Computed properties of V2WGe6 (C222)

The starting structure is that of Ti2WSi6 (C222), with Si replaced by Ge and Ti replaced by V.

Method
GPAW relaxed the cell in PBE, with GPAW's PBE PAW data sets, plane waves to 500 eV, Gaussian smearing of 0.1 eV. A copy was also relaxed with the machine-learned potential PET-OMAD-S.

Computing times, on virtual CPUs of a shared server
Method | k-points | One run
PBE (GPAW) | 8×8×5 | 3.6 min on 2 CPUs
PET-OMAD-S | n/a | under 1 s on 1 CPU
One run is the wall time to compute the 9-atom cell from scratch, at fixed geometry with those k-points, plus any analysis of its bands, orbitals and charges, which differs between methods.

The density of states is a broadened average over interpolated bands, and can be 20% or more from the value at the Fermi level itself.

Structure
The crystal is orthorhombic (C222). Its primitive cell in POSCAR format:
V2WGe6
1.0
2.426 -4.1987 0
2.426 4.1987 0
0 0 6.6492
V Ge W
2 6 1
Direct
0.5 0 0.6676
0 0.5 0.3324
0.1675 0.8325 0
0.1618 0.3306 0.6632
0.6694 0.8382 0.3368
0.8325 0.1675 0
0.8382 0.6694 0.6632
0.3306 0.1618 0.3368
0.5 0.5 0

Properties
Method | Formation energy (eV/atom) | Volume per atom (Å³) | Bulk modulus (GPa) | Density of states at E_F (states/eV per atom)
PBE | −0.087 | 15.05 | n/a | 0.51
PET-OMAD-S | −0.179 | 14.44 | 157 | n/a

It has no band gap in PBE, and the states at the Fermi level are mainly V d.

Stability
At 0 K, PET-OMAD-S finds no imaginary vibration in a supercell of 72 atoms.